PtCoZnGa (F-43m)

PtCoZnGa was built from IrCoZnGa (F-43m) by replacing Ir by Pt.

The geometry is from r2SCAN (our DFT code, 500 eV cutoff) under symmetry constraints. Values from the hybrid HSE06 (our DFT code) and PBEsol (our DFT code) follow a separate relaxation.

Computing times, on virtual CPUs of a shared AMD EPYC server
Method | k-points | One run
r2SCAN (our DFT code) | 11×11×11 | 60 s on 1 CPU
r2SCAN (GPAW) | 11×11×11 | not given
PBEsol (our DFT code) | 11×11×11 | 44 s on 1 CPU
r2SCAN (VASP) | 11×11×11 | not given
MS-PBEl (VASP) | 11×11×11 | not given
HSE03 (our DFT code) | 9×9×9 | 44 s on 8 CPUs
HSE06 (our DFT code) | 9×9×9 | 36 s on 8 CPUs
PBEsol+DMFT (w2dynamics) | 18×18×18 | not given
One run is the wall time to compute the 4-atom cell from scratch, at fixed geometry with those k-points, plus any analysis of its bands, orbitals and charges, which differs between methods. DMFT's k-points and times are for primitive cells, which can have fewer atoms, and one run covers its bands and all the iterations of its loop.

r2SCAN tends to overstate a metal's moments. HSE06 tends to make a metal's bands too wide and its moments too large, so a GGA is often nearer to measurement. The density of states is a broadened average over interpolated bands, and can be 20% or more from the value at the Fermi level itself. Bulk PtCoZnGa was computed with parallel spins. At its relaxed geometry under PBEsol, one antiparallel start ends about 35 meV per magnetic atom lower, so the moment, gap and stability given are not the ground state's. That test may not hold for r2SCAN, which finds much larger moments.

data_PtCoZnGa
_symmetry_space_group_name_H-M 'F-43m'
_symmetry_Int_Tables_number 216
_cell_length_a 5.982
_cell_length_b 5.982
_cell_length_c 5.982
_cell_angle_alpha 90
_cell_angle_beta 90
_cell_angle_gamma 90
loop_
_atom_site_label
_atom_site_fract_x
_atom_site_fract_y
_atom_site_fract_z
Co1 0 0 0
Zn1 0.25 0.25 0.25
Ga1 0.25 0.25 0.75
Pt1 0 0 0.5

Property | Method and value
Formation energy (eV/atom) | r2SCAN gives −0.383, HSE06 gives −0.571, PBEsol gives −0.369
Spin moment per atom (μB) | r2SCAN gives 0.33, HSE06 gives 0.42, PBEsol gives 0.11
Volume per atom (Å³) | r2SCAN gives 13.38, HSE06 gives 13.87, PBEsol gives 12.90
Density of states at E_F (states/eV per atom) | r2SCAN gives 0.40, HSE06 gives 0.27, PBEsol gives 0.48
Highest phonon at Γ (cm⁻¹) | HSE06 gives 193, PBEsol gives 210

It has no band gap in r2SCAN. It has none in HSE03 or HSE06 either. Dynamical mean-field theory (PBEsol+DMFT in w2dynamics; U = 7.3 eV and J = 0.88 eV on Co d) describes the paramagnet at 600 K. Such results depend on U and J. The paramagnet is a Fermi liquid. It has a mass enhancement of 2.0 and no large unscreened d moment.

At 0 K, PBEsol finds it unstable against strain, though HSE06 finds no imaginary vibration at the zone centre.